Computed properties of SrPd2ZnAl (I-4m2)

SrPd2ZnAl was modelled from SrPt2GaAl (I-4m2) by replacing Pt by Pd, then replacing Ga by Zn.

Method
r2SCAN: meta-GGA DFT (our DFT code), gave the structure
HSE06: hybrid DFT (our DFT code), relaxed for itself
PBEsol: plane-wave DFT (our DFT code), relaxed for itself
PET-OMat-S: machine-learned potential, relaxed for itself

Computing times, on virtual CPUs of a shared AMD EPYC server
Method | k-points | One run
r2SCAN (our DFT code) | 9×9×9 | 61 s on 1 CPU
PBEsol (our DFT code) | 9×9×9 | 34 s on 1 CPU
rSCAN (VASP) | 9×9×9 | not given
TM (VASP) | 9×9×9 | not given
HSE06 (our DFT code) | 7×7×7 | 61 s on 4 CPUs
PET-OMat-S | n/a | under 1 s on 1 CPU
One run is the wall time to compute the 5-atom cell from scratch, at fixed geometry with those k-points, plus any analysis of its bands, orbitals and charges, which differs between methods.

HSE06 tends to make a metal's bands too wide and its moments too large, so a GGA is often nearer to measurement. The density of states is a broadened average over interpolated bands, and can be 20% or more from the value at the Fermi level itself.

Properties
Property | r2SCAN | HSE06 | PBEsol | PET-OMat-S
Formation energy (eV/atom) | −0.652 | −0.714 | −0.605 | −0.633
Volume per atom (Å³) | 19.98 | 20.35 | 19.50 | 20.52
Bulk modulus (GPa) | 78 | 73 | 81 | 68
Density of states at E_F (states/eV per atom) | 0.41 | 0.35 | 0.43 | n/a
Shear modulus (GPa) | 22 | n/a | 22 | 18
Debye temperature from elasticity (K) | 229 | n/a | 227 | 205
Highest phonon at Γ (cm⁻¹) | n/a | 255 | 266 | 242

It has no band gap in r2SCAN. It has none in HSE06 either.

Stability
At 0 K, PBEsol finds no imaginary vibration at the zone centre.

Structure
Tetragonal, I-4m2 (No. 119), with a = 4.217 Å, c = 11.236 Å
Al 2c (0, 1/2, 1/4)
Zn 2d (1/2, 0, 1/4)
Sr 2a (0, 0, 0)
Pd 4e (0, 0, 0.3759)